Relaxed structures from a DFT study of Ba on Ge's site in Ge (Fd-3m)

They can include metastable forms and reference structures, such as a clean host or a free molecule. Learned potentials proposed many of the starting structures, and made any amorphous part.

A periodic cell (BaGe127, charge -1, atomic moments summing to 0.6 μB), relaxed in r2SCAN:
128
Lattice="11.353 -11.353 0 11.353 0 11.353 0 -11.353 11.353" pbc="T T T"
Ba 12.072 -10.644 1.934
Ge 7.823 -6.403 2.078
Ge 4.949 -3.529 2.08
Ge 9.916 -8.496 2.793
Ge 2.871 -1.45 2.807
Ge 6.398 -7.801 3.53
Ge 3.55 -4.955 3.531
Ge 12.034 -13.59 3.613
Ge 9.117 -10.675 3.613
Ge 4.97 -6.383 4.941
Ge 7.803 -3.55 4.943
Ge 10.638 -12.072 4.989
Ge 7.737 -9.232 5.029
Ge 13.492 -9.216 4.991
Ge 10.652 -6.315 5.031
Ge 2.12 -3.619 5.031
Ge 5.041 -0.7 5.032
Ge 12.055 -16.373 6.431
Ge 9.213 -13.495 6.385
Ge 14.907 -13.487 6.379
Ge 6.333 -10.65 6.43
Ge 12.063 -10.643 6.399
Ge 3.554 -7.799 6.365
Ge 9.218 -7.798 6.381
Ge 6.386 -4.966 6.371
Ge 10.642 -14.909 7.804
Ge 7.801 -12.066 7.801
Ge 13.491 -12.071 7.806
Ge 4.934 -9.219 7.821
Ge 10.637 -9.216 7.807
Ge 16.328 -9.222 7.804
Ge 2.135 -6.42 7.82
Ge 7.803 -6.383 7.805
Ge 13.485 -6.379 7.802
Ge 4.971 -3.55 7.805
Ge 10.64 -3.512 7.825
Ge 7.841 -0.714 7.823
Ge 12.121 -19.216 9.229
Ge 9.219 -16.317 9.214
Ge 14.907 -16.33 9.216
Ge 6.387 -13.483 9.213
Ge 12.062 -13.486 9.219
Ge 17.75 -13.487 9.217
Ge 3.488 -10.585 9.229
Ge 9.218 -10.644 9.217
Ge 14.907 -10.642 9.219
Ge 6.376 -7.799 9.217
Ge 12.064 -7.798 9.218
Ge 9.218 -4.956 9.218
Ge 10.688 -17.741 10.58
Ge 7.796 -14.909 10.638
Ge 13.485 -14.91 10.636
Ge 10.642 -12.065 10.635
Ge 16.329 -12.065 10.637
Ge 4.964 -12.02 10.581
Ge 19.163 -9.268 10.581
Ge 7.797 -9.223 10.636
Ge 13.485 -9.221 10.636
Ge 10.643 -6.378 10.637
Ge 16.329 -6.375 10.638
Ge 13.44 -3.543 10.582
Ge 1.978 -9.374 10.729
Ge 4.969 -6.385 10.652
Ge 7.804 -3.55 10.653
Ge 10.795 -0.556 10.736
Ge 9.228 -19.159 11.935
Ge 3.544 -13.476 11.937
Ge 14.855 -19.203 11.958
Ge 9.219 -13.486 12.049
Ge 20.622 -13.436 11.958
Ge 9.22 -7.801 12.049
Ge 14.906 -7.798 12.049
Ge 6.385 -16.318 12.065
Ge 12.057 -16.324 12.052
Ge 17.738 -16.32 12.057
Ge 14.904 -13.485 12.05
Ge 6.38 -10.648 12.052
Ge 12.062 -10.642 12.051
Ge 17.745 -10.638 12.051
Ge 12.067 -4.959 12.051
Ge 13.515 -17.746 13.435
Ge 19.166 -12.097 13.434
Ge 4.96 -9.191 13.437
Ge 10.611 -3.54 13.437
Ge 10.639 -14.903 13.472
Ge 16.322 -14.902 13.479
Ge 7.802 -12.068 13.472
Ge 13.485 -12.066 13.47
Ge 10.641 -9.221 13.47
Ge 16.324 -9.22 13.471
Ge 7.806 -6.386 13.479
Ge 13.487 -6.382 13.471
Ge 17.739 -19.164 14.885
Ge 9.221 -16.33 14.884
Ge 14.894 -16.32 14.885
Ge 20.585 -16.319 14.885
Ge 6.375 -13.484 14.885
Ge 12.061 -13.483 14.886
Ge 17.74 -13.473 14.886
Ge 9.221 -10.645 14.886
Ge 14.903 -10.64 14.885
Ge 12.065 -7.801 14.885
Ge 15.011 -21.966 14.969
Ge 12.095 -19.048 14.969
Ge 16.325 -17.736 16.3
Ge 13.482 -14.898 16.315
Ge 19.156 -14.905 16.3
Ge 10.643 -12.063 16.307
Ge 16.317 -12.062 16.315
Ge 7.809 -9.224 16.315
Ge 13.482 -9.224 16.308
Ge 10.644 -6.39 16.315
Ge 20.583 -19.163 17.728
Ge 14.916 -19.143 17.74
Ge 17.739 -16.319 17.729
Ge 9.219 -13.487 17.721
Ge 14.895 -13.476 17.728
Ge 12.062 -10.644 17.725
Ge 17.794 -21.988 17.786
Ge 12.069 -16.264 17.785
Ge 19.161 -17.742 19.145
Ge 16.318 -14.899 19.146
Ge 13.481 -12.061 19.157
Ge 10.646 -9.227 19.156
Ge 20.639 -22.055 20.584
Ge 17.738 -19.153 20.569
Ge 14.902 -16.32 20.567
Ge 12.005 -13.418 20.586

A periodic cell (BaGe127, charge -2), relaxed in r2SCAN:
128
Lattice="11.353 -11.353 0 11.353 0 11.353 0 -11.353 11.353" pbc="T T T"
Ge 10.85 -9.405 1.926
Ge 7.91 -6.499 2.106
Ge 5.156 -3.742 2.15
Ge 3.142 -1.726 3.092
Ge 9.29 -10.569 3.479
Ge 12.066 -13.536 3.612
Ge 6.418 -7.834 3.55
Ge 3.578 -5.018 3.582
Ge 10.629 -12.041 4.932
Ge 13.454 -9.208 4.931
Ge 7.829 -9.264 4.953
Ge 4.993 -6.441 4.98
Ge 10.672 -6.406 4.954
Ge 2.124 -3.621 5.026
Ge 7.847 -3.576 4.968
Ge 5.002 -0.697 4.99
Ge 12.055 -16.363 6.413
Ge 9.239 -13.479 6.366
Ge 14.921 -13.501 6.406
Ge 12.075 -10.658 6.373
Ge 6.397 -10.648 6.387
Ge 3.565 -7.842 6.407
Ge 9.233 -7.819 6.374
Ge 6.403 -4.987 6.392
Ge 10.643 -14.907 7.79
Ge 7.813 -12.077 7.794
Ge 13.489 -12.074 7.801
Ge 4.966 -9.272 7.83
Ge 10.653 -9.239 7.791
Ge 16.32 -9.223 7.788
Ge 2.137 -6.399 7.788
Ge 7.822 -6.408 7.807
Ge 13.49 -6.398 7.789
Ge 4.983 -3.567 7.814
Ge 10.674 -3.554 7.82
Ge 7.781 -0.727 7.751
Ge 12.038 -19.102 9.173
Ge 9.212 -16.31 9.209
Ge 14.908 -16.338 9.223
Ge 6.374 -13.472 9.219
Ge 12.068 -13.494 9.219
Ge 17.753 -13.492 9.222
Ge 9.228 -10.652 9.221
Ge 14.908 -10.651 9.216
Ge 6.381 -7.813 9.226
Ge 12.066 -7.813 9.219
Ge 9.227 -4.968 9.226
Ge 3.462 -10.559 9.284
Ge 10.617 -17.734 10.622
Ge 7.8 -14.901 10.627
Ge 13.484 -14.915 10.635
Ge 4.938 -12.056 10.628
Ge 10.647 -12.074 10.634
Ge 16.33 -12.066 10.632
Ge 7.799 -9.239 10.639
Ge 13.489 -9.23 10.63
Ge 19.141 -9.198 10.616
Ge 10.653 -6.387 10.639
Ge 16.312 -6.38 10.621
Ge 13.465 -3.528 10.618
Ge 10.541 -0.463 10.581
Ge 1.892 -9.178 10.671
Ge 4.968 -6.395 10.652
Ge 7.817 -3.549 10.65
Ge 14.845 -19.172 11.977
Ge 6.515 -16.458 12.039
Ge 17.742 -16.321 12.046
Ge 20.6 -13.414 11.964
Ge 9.331 -19.273 12.068
Ge 12.065 -16.34 12.057
Ge 3.767 -13.717 12.056
Ge 9.228 -13.495 12.06
Ge 14.909 -13.491 12.053
Ge 6.376 -10.66 12.068
Ge 12.071 -10.655 12.058
Ge 17.757 -10.649 12.053
Ge 9.229 -7.815 12.055
Ge 14.911 -7.813 12.056
Ge 12.077 -4.967 12.066
Ba 1.504 -11.603 12.357
Ge 4.926 -9.216 13.437
Ge 10.642 -3.503 13.433
Ge 13.477 -17.772 13.475
Ge 10.649 -14.918 13.473
Ge 16.329 -14.905 13.473
Ge 7.812 -12.079 13.478
Ge 13.49 -12.074 13.475
Ge 19.201 -12.052 13.47
Ge 10.649 -9.234 13.472
Ge 16.335 -9.233 13.47
Ge 7.807 -6.386 13.465
Ge 13.5 -6.398 13.479
Ge 11.994 -19.208 14.841
Ge 14.91 -21.994 14.919
Ge 17.72 -19.163 14.868
Ge 9.243 -16.356 14.898
Ge 14.887 -16.324 14.881
Ge 20.587 -16.296 14.865
Ge 6.425 -13.509 14.928
Ge 12.061 -13.49 14.901
Ge 17.751 -13.464 14.877
Ge 9.227 -10.652 14.901
Ge 14.907 -10.643 14.898
Ge 12.07 -7.814 14.898
Ge 16.311 -17.74 16.295
Ge 13.486 -14.904 16.318
Ge 19.161 -14.892 16.295
Ge 10.649 -12.068 16.322
Ge 16.328 -12.064 16.314
Ge 7.79 -9.221 16.287
Ge 13.484 -9.236 16.322
Ge 10.642 -6.374 16.284
Ge 17.748 -21.99 17.741
Ge 14.894 -19.173 17.714
Ge 20.568 -19.147 17.692
Ge 12.063 -16.331 17.738
Ge 17.738 -16.318 17.717
Ge 9.246 -13.505 17.749
Ge 14.889 -13.466 17.744
Ge 12.06 -10.646 17.752
Ge 19.155 -17.736 19.129
Ge 16.318 -14.898 19.138
Ge 10.619 -9.198 19.122
Ge 13.476 -12.059 19.189
Ge 20.462 -21.96 20.468
Ge 17.721 -19.142 20.559
Ge 14.884 -16.309 20.562
Ge 11.968 -13.406 20.619

A periodic cell (BaGe53, charge -2), relaxed in r2SCAN:
54
Lattice="8.5147 -8.5147 0 8.5147 0 8.5147 0 -8.5147 8.5147" pbc="T T T"
Ba 8.929 -7.159 1.8
Ge 2.258 -0.842 1.843
Ge 5.057 -3.616 2.095
Ge 6.869 -5.401 3.173
Ge 9.31 -10.616 3.415
Ge 3.521 -4.941 3.533
Ge 6.292 -7.812 3.636
Ge 7.852 -9.247 4.876
Ge 10.685 -6.405 4.925
Ge 2.091 -3.523 4.907
Ge 4.869 -6.371 5.033
Ge 4.966 -0.646 4.959
Ge 7.793 -3.345 5.154
Ge 9.268 -13.517 6.297
Ge 6.431 -10.666 6.297
Ge 12.056 -10.64 6.347
Ge 3.491 -7.827 6.379
Ge 9.221 -7.802 6.352
Ge 6.331 -4.916 6.43
Ge 7.841 -12.102 7.711
Ge 4.986 -9.26 7.703
Ge 1.888 -6.631 7.735
Ge 13.549 -6.392 7.735
Ge 10.688 -3.554 7.718
Ge 10.643 -9.221 7.777
Ge 7.792 -6.375 7.767
Ge 4.915 -3.507 7.86
Ge 8.104 -0.368 7.907
Ge 11.935 -13.592 9.05
Ge 15.005 -10.513 9.047
Ge 3.704 -10.788 9.147
Ge 6.493 -13.544 9.186
Ge 9.204 -10.662 9.187
Ge 6.361 -7.822 9.17
Ge 12.087 -7.773 9.178
Ge 9.236 -4.938 9.165
Ge 4.896 -6.395 10.543
Ge 7.799 -3.483 10.535
Ge 10.62 -12.113 10.583
Ge 7.786 -9.229 10.602
Ge 13.533 -9.206 10.56
Ge 10.641 -6.365 10.59
Ge 14.896 -13.479 11.911
Ge 12.043 -16.406 11.964
Ge 12.073 -10.646 11.962
Ge 9.218 -7.796 12.016
Ge 6.361 -10.602 12.084
Ge 9.245 -13.277 12.304
Ge 13.502 -12.071 13.367
Ge 10.661 -9.241 13.395
Ge 7.77 -6.353 13.387
Ge 12.117 -13.501 14.836
Ge 14.983 -16.342 14.879
Ge 9.265 -10.485 15.006

A periodic cell (BaGe127, charge -2), relaxed in r2SCAN:
128
Lattice="11.353 -11.353 0 11.353 0 11.353 0 -11.353 11.353" pbc="T T T"
Ba 11.722 -10.029 1.762
Ge 2.259 -0.857 1.917
Ge 7.819 -6.38 2.108
Ge 5.055 -3.61 2.152
Ge 9.69 -8.238 3.141
Ge 12.162 -13.466 3.492
Ge 6.375 -7.781 3.568
Ge 3.555 -4.964 3.562
Ge 9.132 -10.643 3.671
Ge 10.692 -12.075 4.934
Ge 13.513 -9.241 4.956
Ge 4.958 -6.379 4.984
Ge 2.133 -3.538 4.968
Ge 7.815 -3.509 4.996
Ge 4.97 -0.691 4.976
Ge 7.716 -9.213 5.075
Ge 10.635 -6.215 5.142
Ge 12.082 -16.314 6.379
Ge 9.259 -13.48 6.362
Ge 14.909 -13.477 6.397
Ge 12.068 -10.633 6.39
Ge 3.555 -7.806 6.407
Ge 9.203 -7.77 6.446
Ge 6.387 -4.951 6.406
Ge 6.342 -10.651 6.463
Ge 10.658 -14.9 7.797
Ge 7.835 -12.068 7.79
Ge 13.487 -12.055 7.809
Ge 10.648 -9.212 7.815
Ge 16.343 -9.218 7.811
Ge 2.127 -6.379 7.796
Ge 13.504 -6.392 7.799
Ge 4.973 -3.533 7.83
Ge 7.826 -0.68 7.817
Ge 4.946 -9.231 7.851
Ge 7.79 -6.356 7.861
Ge 10.678 -3.455 7.907
Ge 12.129 -19.184 9.209
Ge 9.253 -16.332 9.216
Ge 14.901 -16.322 9.235
Ge 6.427 -13.491 9.206
Ge 12.07 -13.48 9.234
Ge 17.76 -13.465 9.239
Ge 3.545 -10.652 9.232
Ge 9.226 -10.635 9.232
Ge 14.914 -10.638 9.231
Ge 12.072 -7.794 9.233
Ge 6.361 -7.791 9.261
Ge 9.228 -4.926 9.258
Ge 10.683 -17.761 10.608
Ge 7.831 -14.912 10.628
Ge 5 -12.084 10.613
Ge 10.647 -12.058 10.643
Ge 1.985 -9.433 10.621
Ge 7.798 -9.221 10.649
Ge 13.494 -9.217 10.643
Ge 19.205 -9.237 10.617
Ge 10.655 -6.367 10.648
Ge 16.347 -6.386 10.635
Ge 13.52 -3.562 10.62
Ge 13.482 -14.904 10.655
Ge 16.339 -12.046 10.654
Ge 4.932 -6.391 10.688
Ge 7.826 -3.504 10.687
Ge 10.876 -0.485 10.748
Ge 9.26 -19.164 12.046
Ge 14.817 -19.248 11.969
Ge 3.704 -13.621 12.037
Ge 20.675 -13.387 11.976
Ge 6.421 -16.332 12.053
Ge 12.053 -16.327 12.073
Ge 17.741 -16.308 12.057
Ge 9.23 -13.484 12.066
Ge 14.912 -13.477 12.065
Ge 6.378 -10.649 12.065
Ge 12.07 -10.636 12.067
Ge 17.769 -10.621 12.069
Ge 9.229 -7.796 12.061
Ge 14.918 -7.796 12.064
Ge 12.08 -4.946 12.067
Ge 13.48 -17.769 13.468
Ge 10.644 -14.894 13.493
Ge 16.33 -14.894 13.488
Ge 7.81 -12.06 13.476
Ge 13.493 -12.059 13.48
Ge 19.203 -12.057 13.46
Ge 4.922 -9.232 13.455
Ge 10.65 -9.214 13.48
Ge 16.332 -9.213 13.484
Ge 7.803 -6.378 13.473
Ge 13.494 -6.378 13.476
Ge 10.656 -3.497 13.456
Ge 14.884 -22.087 14.845
Ge 17.725 -19.174 14.869
Ge 9.209 -16.286 14.933
Ge 14.898 -16.331 14.888
Ge 20.601 -16.3 14.868
Ge 6.398 -13.466 14.924
Ge 12.068 -13.473 14.91
Ge 17.763 -13.462 14.89
Ge 9.231 -10.644 14.9
Ge 14.911 -10.635 14.905
Ge 12.077 -7.797 14.903
Ge 12.073 -18.973 15.12
Ge 16.329 -17.744 16.299
Ge 13.491 -14.902 16.314
Ge 19.178 -14.895 16.297
Ge 10.651 -12.054 16.329
Ge 16.337 -12.054 16.315
Ge 7.8 -9.219 16.301
Ge 13.49 -9.221 16.325
Ge 10.65 -6.369 16.303
Ge 17.752 -21.995 17.745
Ge 14.924 -19.171 17.733
Ge 20.586 -19.156 17.716
Ge 17.756 -16.32 17.719
Ge 14.916 -13.483 17.721
Ge 9.243 -13.465 17.778
Ge 12.07 -10.635 17.753
Ge 12.094 -16.207 17.867
Ge 19.172 -17.739 19.14
Ge 16.34 -14.903 19.137
Ge 13.504 -12.074 19.146
Ge 10.637 -9.207 19.155
Ge 20.64 -22.041 20.599
Ge 17.771 -19.164 20.583
Ge 14.928 -16.338 20.562
Ge 12.084 -13.397 20.663

A periodic cell (BaGe127), relaxed in r2SCAN:
128
Lattice="11.353 -11.353 0 11.353 0 11.353 0 -11.353 11.353" pbc="T T T"
Ba 12.016 -10.592 1.973
Ge 7.837 -6.419 2.133
Ge 4.965 -3.545 2.135
Ge 2.71 -1.291 2.526
Ge 9.967 -8.548 2.65
Ge 12.076 -13.607 3.618
Ge 9.078 -10.632 3.638
Ge 6.382 -7.811 3.567
Ge 3.542 -4.97 3.563
Ge 10.66 -12.048 4.958
Ge 13.467 -9.244 4.954
Ge 4.968 -6.383 4.969
Ge 7.805 -3.55 4.967
Ge 7.712 -9.221 5.079
Ge 10.639 -6.293 5.08
Ge 2.138 -3.621 5.062
Ge 5.043 -0.718 5.065
Ge 12.049 -16.369 6.448
Ge 9.225 -13.483 6.364
Ge 14.91 -13.49 6.42
Ge 12.063 -10.644 6.407
Ge 3.546 -7.809 6.388
Ge 9.213 -7.795 6.419
Ge 6.387 -4.967 6.399
Ge 6.325 -10.663 6.462
Ge 10.64 -14.89 7.799
Ge 7.817 -12.068 7.801
Ge 13.485 -12.065 7.817
Ge 4.923 -9.226 7.844
Ge 10.64 -9.221 7.815
Ge 16.31 -9.22 7.799
Ge 2.132 -6.423 7.833
Ge 7.798 -6.379 7.833
Ge 13.487 -6.4 7.799
Ge 4.976 -3.556 7.831
Ge 10.643 -3.503 7.845
Ge 7.845 -0.714 7.832
Ge 12.107 -19.223 9.239
Ge 9.215 -16.309 9.209
Ge 14.903 -16.338 9.239
Ge 6.401 -13.496 9.209
Ge 12.057 -13.481 9.233
Ge 17.757 -13.484 9.239
Ge 3.48 -10.609 9.247
Ge 9.225 -10.649 9.232
Ge 14.902 -10.639 9.232
Ge 6.366 -7.801 9.24
Ge 12.068 -7.806 9.233
Ge 9.22 -4.949 9.24
Ge 10.697 -17.712 10.569
Ge 7.796 -14.915 10.649
Ge 13.483 -14.903 10.636
Ge 10.644 -12.062 10.649
Ge 16.326 -12.061 10.637
Ge 4.999 -12.015 10.573
Ge 19.134 -9.276 10.568
Ge 7.803 -9.222 10.635
Ge 13.482 -9.226 10.648
Ge 10.643 -6.382 10.636
Ge 16.332 -6.377 10.648
Ge 13.435 -3.581 10.571
Ge 1.928 -9.425 10.727
Ge 4.954 -6.397 10.676
Ge 7.817 -3.535 10.674
Ge 10.845 -0.508 10.731
Ge 9.191 -19.123 11.883
Ge 3.625 -13.559 11.886
Ge 14.824 -19.235 11.959
Ge 20.655 -13.405 11.958
Ge 6.395 -16.331 12.101
Ge 12.056 -16.312 12.061
Ge 17.738 -16.317 12.065
Ge 9.22 -13.489 12.061
Ge 14.901 -13.479 12.056
Ge 6.396 -10.65 12.063
Ge 12.065 -10.645 12.074
Ge 17.734 -10.634 12.063
Ge 9.226 -7.806 12.058
Ge 14.907 -7.801 12.06
Ge 12.07 -4.975 12.064
Ge 13.497 -17.751 13.43
Ge 19.172 -12.077 13.43
Ge 4.956 -9.209 13.43
Ge 10.629 -3.534 13.43
Ge 10.637 -14.901 13.48
Ge 16.318 -14.896 13.476
Ge 7.809 -12.07 13.48
Ge 13.488 -12.066 13.481
Ge 10.642 -9.221 13.479
Ge 16.32 -9.217 13.481
Ge 7.807 -6.387 13.474
Ge 13.489 -6.389 13.48
Ge 17.733 -19.17 14.888
Ge 9.231 -16.318 14.918
Ge 14.891 -16.327 14.889
Ge 20.59 -16.313 14.888
Ge 6.389 -13.475 14.917
Ge 12.06 -13.484 14.901
Ge 17.748 -13.469 14.89
Ge 9.226 -10.648 14.901
Ge 14.903 -10.639 14.903
Ge 12.067 -7.805 14.903
Ge 15.031 -22.014 14.97
Ge 12.051 -19.012 14.991
Ge 16.321 -17.74 16.295
Ge 13.48 -14.904 16.313
Ge 19.159 -14.901 16.294
Ge 10.648 -12.062 16.317
Ge 16.322 -12.061 16.314
Ge 7.804 -9.228 16.311
Ge 13.48 -9.229 16.319
Ge 10.646 -6.384 16.312
Ge 14.901 -19.16 17.714
Ge 20.578 -19.159 17.726
Ge 17.741 -16.321 17.726
Ge 9.229 -13.482 17.739
Ge 14.901 -13.483 17.727
Ge 12.062 -10.644 17.744
Ge 17.791 -21.982 17.803
Ge 12.081 -16.259 17.816
Ge 19.159 -17.74 19.138
Ge 16.321 -14.903 19.137
Ge 13.488 -12.072 19.149
Ge 10.636 -9.218 19.149
Ge 20.643 -22.043 20.593
Ge 17.728 -19.149 20.563
Ge 14.914 -16.337 20.56
Ge 12.024 -13.414 20.603

A periodic cell (BaGe53), relaxed in r2SCAN:
54
Lattice="8.5147 -8.5147 0 8.5147 0 8.5147 0 -8.5147 8.5147" pbc="T T T"
Ba 7.931 -7.899 0.383
Ge 1.961 -0.561 1.865
Ge 4.931 -3.514 2.148
Ge 7.717 -5.96 2.579
Ge 9.354 -10.608 3.485
Ge 6.433 -7.802 3.611
Ge 3.554 -4.981 3.566
Ge 4.763 -0.719 4.808
Ge 7.902 -9.256 4.942
Ge 4.966 -6.406 4.975
Ge 10.707 -6.373 4.998
Ge 2.078 -3.616 4.977
Ge 7.732 -3.378 5.142
Ge 6.493 -10.658 6.394
Ge 12.05 -10.71 6.369
Ge 9.265 -7.805 6.39
Ge 6.381 -5.011 6.418
Ge 9.347 -13.613 6.494
Ge 3.615 -7.799 6.451
Ge 7.068 -1.558 6.948
Ge 7.902 -12.104 7.797
Ge 5.042 -9.262 7.79
Ge 10.677 -9.252 7.788
Ge 7.842 -6.406 7.813
Ge 13.528 -6.397 7.821
Ge 4.86 -3.684 7.826
Ge 10.761 -3.541 7.857
Ge 2.085 -6.685 7.997
Ge 12.001 -13.611 9.232
Ge 14.838 -10.826 9.22
Ge 9.266 -10.653 9.248
Ge 6.411 -7.813 9.237
Ge 12.085 -7.822 9.22
Ge 9.271 -4.966 9.212
Ge 6.402 -13.404 9.275
Ge 3.572 -10.56 9.281
Ge 10.718 -12.052 10.641
Ge 7.833 -9.23 10.645
Ge 13.55 -9.219 10.62
Ge 10.67 -6.398 10.638
Ge 4.983 -6.399 10.658
Ge 7.869 -3.56 10.653
Ge 11.913 -16.325 11.916
Ge 14.958 -13.511 12.057
Ge 6.356 -10.607 12.054
Ge 12.163 -10.641 12.07
Ge 9.265 -7.824 12.073
Ge 9.351 -13.291 12.259
Ge 13.586 -12.065 13.48
Ge 10.759 -9.194 13.46
Ge 7.859 -6.4 13.498
Ge 14.732 -16.36 14.67
Ge 12.153 -13.46 14.916
Ge 9.432 -10.543 14.996

A periodic cell (BaGe53, charge -1, atomic moments summing to 0.6 μB), relaxed in r2SCAN:
54
Lattice="8.5147 -8.5147 0 8.5147 0 8.5147 0 -8.5147 8.5147" pbc="T T T"
Ba 8.936 -7.525 1.932
Ge 2.455 -1.052 2.033
Ge 5.126 -3.744 2.16
Ge 6.939 -5.532 2.948
Ge 9.285 -10.716 3.461
Ge 3.517 -5.02 3.549
Ge 6.209 -7.844 3.658
Ge 7.837 -9.268 4.876
Ge 10.672 -6.451 4.88
Ge 2.115 -3.594 4.943
Ge 4.996 -0.724 4.942
Ge 4.816 -6.441 5.092
Ge 7.826 -3.429 5.094
Ge 9.267 -13.588 6.317
Ge 6.415 -10.705 6.274
Ge 12.079 -10.683 6.34
Ge 9.232 -7.839 6.331
Ge 3.43 -7.881 6.448
Ge 6.352 -4.965 6.38
Ge 7.853 -12.121 7.676
Ge 4.994 -9.299 7.707
Ge 10.653 -9.264 7.746
Ge 13.517 -6.467 7.669
Ge 7.803 -6.414 7.735
Ge 10.688 -3.607 7.702
Ge 1.831 -6.676 7.838
Ge 4.951 -3.561 7.826
Ge 8.071 -0.44 7.85
Ge 11.948 -13.619 9.031
Ge 15.012 -10.556 9.03
Ge 6.506 -13.633 9.059
Ge 3.773 -10.903 9.119
Ge 6.384 -7.858 9.149
Ge 9.247 -4.994 9.148
Ge 9.213 -10.694 9.159
Ge 12.085 -7.821 9.155
Ge 10.645 -12.136 10.538
Ge 13.527 -9.251 10.534
Ge 4.931 -6.414 10.508
Ge 7.811 -3.534 10.508
Ge 7.806 -9.263 10.579
Ge 10.65 -6.418 10.576
Ge 14.91 -13.512 11.905
Ge 12.074 -10.678 11.949
Ge 12.122 -16.408 11.978
Ge 9.231 -7.842 12.004
Ge 6.407 -10.651 12.062
Ge 9.249 -13.335 12.191
Ge 13.502 -12.108 13.342
Ge 10.667 -9.28 13.397
Ge 7.788 -6.395 13.367
Ge 14.987 -16.391 14.833
Ge 12.104 -13.539 14.79
Ge 9.264 -10.555 14.969

A periodic cell (BaGe127, charge -1, atomic moments summing to 0.6 μB), relaxed in r2SCAN:
128
Lattice="11.353 -11.353 0 11.353 0 11.353 0 -11.353 11.353" pbc="T T T"
Ba 11.75 -10.327 1.898
Ge 7.833 -6.423 2.113
Ge 5.02 -3.606 2.143
Ge 2.448 -1.035 2.202
Ge 9.736 -8.32 2.985
Ge 12.087 -13.529 3.557
Ge 6.36 -7.788 3.572
Ge 3.533 -4.962 3.564
Ge 9.06 -10.639 3.691
Ge 10.652 -12.06 4.96
Ge 13.48 -9.241 4.959
Ge 4.945 -6.377 4.981
Ge 2.12 -3.567 5.008
Ge 7.793 -3.533 4.98
Ge 4.985 -0.708 5.01
Ge 7.67 -9.215 5.099
Ge 10.628 -6.256 5.101
Ge 12.056 -16.334 6.412
Ge 9.225 -13.485 6.375
Ge 14.895 -13.481 6.407
Ge 12.052 -10.637 6.403
Ge 3.537 -7.806 6.402
Ge 9.194 -7.781 6.426
Ge 6.374 -4.96 6.404
Ge 6.302 -10.656 6.487
Ge 10.637 -14.898 7.803
Ge 7.81 -12.066 7.802
Ge 13.474 -12.06 7.816
Ge 10.628 -9.212 7.817
Ge 16.313 -9.222 7.803
Ge 2.115 -6.401 7.816
Ge 7.782 -6.371 7.846
Ge 13.48 -6.397 7.802
Ge 4.959 -3.549 7.829
Ge 7.813 -0.706 7.814
Ge 4.903 -9.228 7.869
Ge 10.64 -3.49 7.873
Ge 12.112 -19.206 9.239
Ge 9.227 -16.324 9.223
Ge 14.891 -16.333 9.238
Ge 6.402 -13.494 9.213
Ge 12.052 -13.482 9.237
Ge 17.742 -13.479 9.238
Ge 9.216 -10.643 9.237
Ge 14.896 -10.639 9.237
Ge 12.057 -7.801 9.239
Ge 3.479 -10.623 9.271
Ge 6.351 -7.795 9.254
Ge 9.206 -4.942 9.254
Ge 10.675 -17.748 10.596
Ge 7.804 -14.912 10.641
Ge 13.472 -14.909 10.649
Ge 4.984 -12.049 10.599
Ge 19.164 -9.264 10.591
Ge 7.79 -9.22 10.646
Ge 10.633 -6.376 10.649
Ge 16.326 -6.391 10.642
Ge 13.464 -3.572 10.599
Ge 10.634 -12.062 10.654
Ge 16.321 -12.057 10.651
Ge 1.933 -9.418 10.72
Ge 13.479 -9.218 10.653
Ge 4.935 -6.393 10.687
Ge 7.804 -3.524 10.684
Ge 10.829 -0.518 10.726
Ge 9.251 -19.193 11.972
Ge 14.813 -19.233 11.972
Ge 3.688 -13.628 11.959
Ge 20.645 -13.402 11.972
Ge 6.408 -16.349 12.067
Ge 12.044 -16.327 12.072
Ge 17.726 -16.313 12.068
Ge 9.213 -13.489 12.072
Ge 14.892 -13.479 12.068
Ge 6.377 -10.649 12.069
Ge 12.058 -10.642 12.075
Ge 17.741 -10.629 12.07
Ge 9.215 -7.804 12.07
Ge 14.901 -7.797 12.074
Ge 12.062 -4.962 12.071
Ge 4.935 -9.21 13.445
Ge 10.622 -3.521 13.447
Ge 13.484 -17.759 13.459
Ge 10.632 -14.901 13.492
Ge 16.312 -14.896 13.49
Ge 7.797 -12.064 13.486
Ge 13.476 -12.064 13.49
Ge 19.172 -12.07 13.457
Ge 10.635 -9.222 13.487
Ge 16.314 -9.218 13.49
Ge 7.793 -6.382 13.482
Ge 13.473 -6.384 13.488
Ge 14.946 -22.032 14.909
Ge 17.722 -19.17 14.89
Ge 9.201 -16.304 14.923
Ge 14.884 -16.325 14.899
Ge 20.582 -16.311 14.889
Ge 6.378 -13.475 14.918
Ge 12.055 -13.484 14.913
Ge 17.739 -13.468 14.9
Ge 9.217 -10.647 14.912
Ge 14.897 -10.642 14.912
Ge 12.057 -7.804 14.915
Ge 12.056 -19.002 15.05
Ge 16.316 -17.739 16.306
Ge 13.474 -14.904 16.327
Ge 19.154 -14.901 16.305
Ge 10.641 -12.061 16.329
Ge 16.315 -12.061 16.329
Ge 7.794 -9.222 16.318
Ge 13.474 -9.229 16.329
Ge 10.635 -6.378 16.319
Ge 14.9 -19.164 17.728
Ge 20.575 -19.161 17.737
Ge 17.738 -16.323 17.736
Ge 14.893 -13.482 17.739
Ge 17.75 -21.994 17.766
Ge 12.069 -16.241 17.843
Ge 9.22 -13.479 17.755
Ge 12.055 -10.643 17.759
Ge 16.318 -14.904 19.148
Ge 19.157 -17.741 19.151
Ge 13.481 -12.072 19.165
Ge 10.63 -9.219 19.168
Ge 20.617 -22.057 20.589
Ge 17.739 -19.165 20.576
Ge 14.908 -16.343 20.566
Ge 12.032 -13.419 20.632
